Crystal record: GaVO4 (F-43m)

This crystal was built from AlVO4 (I-4) by replacing Al by Ga.

How was it computed?
The geometry is from HSE06 (our DFT code, 420 eV cutoff) under symmetry constraints. Single-point runs followed with RPA@r2SCAN (VASP). Values from r2SCAN (our DFT code) and LDA+U (Quantum ESPRESSO; U = 3.25 eV on V 3d with ortho-atomic projectors) follow a separate relaxation.

Computing times, on virtual CPUs of a shared AMD EPYC server
Method | k-points | One run
HSE06 (our DFT code) | 6×6×6 | 43 s on 2 CPUs
HSE06 (VASP) | 3×3×3 | not given
r2SCAN (our DFT code) | 6×6×6 | 16 s on 1 CPU
LDA+U (Quantum ESPRESSO) | 6×6×6 | not given
LAK (VASP) | 6×6×6 | not given
rMGGAC (VASP) | 6×6×6 | not given
r2SCANh (VASP) | 3×3×3 | not given
RPA@r2SCAN (VASP) | n/a | not given
HSE06+BSE (VASP) | 6×6×6 | not given
One run is the wall time to compute the 6-atom cell from scratch, at fixed geometry with those k-points, plus any analysis of its bands, orbitals and charges, which differs between methods. Semilocal runs correct the energies, forces and stresses of HSE06 (VASP) and r2SCANh (VASP) for a coarse k-mesh, and a single run's time leaves them out. The time of a method with +BSE in its name includes its semilocal bands and screening, but not the run whose gap it borrows. The RPA's time for a cell covers about twenty starts of its program, on the primitive cell and several k-meshes, which count as one run.

The RPA's numerical error is about 5 meV per atom in a crystal with a clear gap and 15 in one without, or at times three times that, so it doesn't resolve smaller differences. A review of the runs doubts the band gap from rMGGAC (VASP), as the run may have ended in a false, metastable or unconverged electronic or spin state.

Where are the atoms?
The crystal is cubic (F-43m). Its primitive cell in extended XYZ format, in Å:
6
Lattice="2.8588 -2.8588 4.043 -2.8588 2.8588 4.043 -2.8588 -2.8588 -4.043" pbc="T T T"
O -1.483 0 1.049
O -2.859 -1.375 2.994
O -4.234 0 1.049
O -2.859 1.375 2.994
Ga 0 0 0
V -2.859 0 2.021

V has 4 O at 1.68 Å; Ga has 4 O at 1.82 Å.

What is known of its stability?
At 0 K, HSE06 finds it unstable, with imaginary vibration at the zone centre (down to 48i cm⁻¹).

What does the calculation predict?
Property | Method and value
Band gap (eV) | HSE06 gives 5.30, r2SCAN gives 3.97, LDA+U gives 3.65
Formation energy (eV/atom) | HSE06 gives −2.232, r2SCAN gives −2.286, RPA@r2SCAN gives −2.130
Volume per atom (Å³) | HSE06 gives 22.03, r2SCAN gives 22.20, LDA+U gives 21.85
Bulk modulus (GPa) | LDA+U gives 102
Shear modulus (GPa) | LDA+U gives 18
Debye temperature from elasticity (K) | LDA+U gives 337

In HSE06 the gap is indirect; the valence edge is mainly O p. Excitons were added by the Bethe-Salpeter equation (HSE06+BSE, in VASP), on PBEsol bands moved rigidly to the gap of HSE06. In tests, such excitons' binding energies lay up to 35% above those of published calculations. The ions are held still. In a polar crystal their screening weakens the real binding, at times severalfold if it is well under 1 eV. The equation's k-mesh and limited bands can put its refractive index 5% off, or 10% near the absorption edge. HSE06's gap is often 1 to 3 eV too narrow in a wide-gap crystal, and about 1 eV in a thin film, which puts the excitons too low by as much, and an index up to 15% too high. In HSE06+BSE, the lowest direct exciton's binding energy is 2.77 eV, the lowest bright exciton's energy is 3.13 eV and the mean refractive index at 589 nm is 1.76. The binding energy counts from the smallest direct gap, and that exciton is dark or weak.